Crystal record: Fe2CoSn (F-43m)

This crystal was derived from Fe2CoGe (F-43m) by replacing Ge by Sn.

The geometry is from r2SCAN (our DFT code, 500 eV cutoff) under symmetry constraints. Values from the hybrid HSE06 (our DFT code), PBEsol (our DFT code) and the machine-learned potential PET-OMat-S follow a separate relaxation.

Computing times, on virtual CPUs of a shared AMD EPYC server
Method | k-points | One run
r2SCAN (our DFT code) | 12×12×12 | 64 s on 1 CPU
PBEsol (our DFT code) | 12×12×12 | 46 s on 1 CPU
revTPSS (VASP) | 12×12×12 | not given
HSE06 (our DFT code) | 10×10×10 | 41 s on 12 CPUs
RPA@PBEsol (VASP) | n/a | not given
PET-OMat-S | n/a | under 1 s on 1 CPU
PBEsol+DMFT (w2dynamics) | 18×18×18 | not given
One run is the wall time to compute the 4-atom cell from scratch, at fixed geometry with those k-points, plus any analysis of its bands, orbitals and charges, which differs between methods. The RPA's time for a cell covers about twenty starts of its program, on the primitive cell and several k-meshes, which count as one run. DMFT's k-points and times are for primitive cells, which can have fewer atoms, and one run covers its bands and all the iterations of its loop.

r2SCAN tends to overstate a metal's moments. HSE06 tends to make a metal's bands too wide and its moments too large, so a GGA is often nearer to measurement. The density of states is a broadened average over interpolated bands, and can be 20% or more from the value at the Fermi level itself. Bulk Fe2CoSn was computed with parallel spins. At its relaxed geometry under PBEsol, one antiparallel start ends about 110 meV per magnetic atom higher, and no other order was tried. A review of the runs doubts the highest phonon at Γ from HSE06 (our DFT code), as the run may have ended in a false, metastable or unconverged electronic or spin state.

The crystal is cubic, F-43m (No. 216), with a = 5.972 Å. Its sites are Fe 4a (0, 0, 0), 4c (1/4, 1/4, 1/4); Co 4b (0, 0, 1/2); Sn 4d (1/4, 1/4, 3/4).

At 0 K, r2SCAN finds no imaginary vibration at the zone centre, though HSE06 finds it unstable, with imaginary vibration at the zone centre (down to 155i cm⁻¹). In r2SCAN it is unstable against its elements. The RPA's numerical error is about 5 meV per atom in a crystal with a clear gap and 15 in one without (40 in a magnetic metal), or at times three times that, so it doesn't resolve smaller differences. Its formation energies count from magnetic elements whose own energies can be 0.1 to 0.2 eV per atom off. In RPA@PBEsol (VASP), at the r2SCAN geometry and so with some strain energy, this crystal's formation energy from the elements is −0.048 eV/atom.

Property | r2SCAN | HSE06 | PBEsol | PET-OMat-S
Formation energy (eV/atom) | 0.062 | 0.008 | 0.001 | 0.008
Spin moment per atom (μB) | 1.59 | 1.89 | 1.32 | n/a
Volume per atom (Å³) | 13.31 | 14.42 | 12.77 | 13.31
Bulk modulus (GPa) | n/a | n/a | 186 | 143
Density of states at E_F (states/eV per atom) | 0.82 | 0.53 | 0.65 | n/a
Shear modulus (GPa) | n/a | n/a | 69 | 67
Debye temperature from elasticity (K) | n/a | n/a | 387 | 382
Highest phonon at Γ (cm⁻¹) | 248 | 261 | 251 | 242

It has no band gap in r2SCAN, and the states at the Fermi level are mainly Fe d and Co d. It has none in HSE06 either. Dynamical mean-field theory (PBEsol+DMFT in w2dynamics; U = 7.3 eV and J = 0.88 eV on Co d; U = 6.6 eV and J = 0.82 eV on Fe d) describes the paramagnet at 600 K. Such results depend on U and J. The paramagnet is a bad metal, in which d electrons of Fe scatter too strongly to form quasiparticles, so it has no mass enhancement. It has unscreened d moments of up to 2.6 μB.